Relaxed structures: In3GaP3Sb

Shear strain was applied to In3GaP3Sb between [001] and [100]. The strain is the decrease of the right angle between them, in hundredths of a radian. Indices refer to the conventional cell of the ordered crystal (Pmm2). Only the atoms relaxed in the strained cells.

In3GaP3Sb (Pmm2), +1.12% shear strain between [001] and [100], relaxed in PBEsol (Quantum ESPRESSO):
{"group": "Pm", "cell": {"a": 4.17, "b": 8.414, "c": 5.895, "beta": 90.64}, "sites": [["Ga", "1a", 0.9996, 0, 0.9924], ["In", "1b", 0.9995, 0.5, 0.0394], ["In", "2c", 0.5031, 0.2219, 0.4882], ["P", "1a", 0.4984, 0, 0.7791], ["P", "2c", 0.0001, 0.2265, 0.2382], ["Sb", "1b", 0.496, 0.5, 0.7363]]}

In3GaP3Sb (Pmm2), +2.25% shear strain between [001] and [100], relaxed in PBEsol (Quantum ESPRESSO):
{"group": "Pm", "cell": {"a": 4.171, "b": 8.414, "c": 5.895, "beta": 91.29}, "sites": [["Ga", "1a", 0.9992, 0, 0.9925], ["In", "1b", 0.999, 0.5, 0.0394], ["In", "2c", 0.5062, 0.2219, 0.4882], ["P", "1a", 0.4969, 0, 0.779], ["P", "2c", 0.0003, 0.2265, 0.2382], ["Sb", "1b", 0.4918, 0.5, 0.7362]]}

In3GaP3Sb (Pmm2), +3.38% shear strain between [001] and [100], relaxed in PBEsol (Quantum ESPRESSO):
{"group": "Pm", "cell": {"a": 4.171, "b": 8.414, "c": 5.896, "beta": 91.94}, "sites": [["Ga", "1a", 0.9988, 0, 0.9926], ["In", "1b", 0.998, 0.5, 0.0394], ["In", "2c", 0.5096, 0.2219, 0.4884], ["P", "1a", 0.4955, 0, 0.7788], ["P", "2c", 0.0006, 0.2266, 0.2383], ["Sb", "1b", 0.4872, 0.5, 0.736]]}
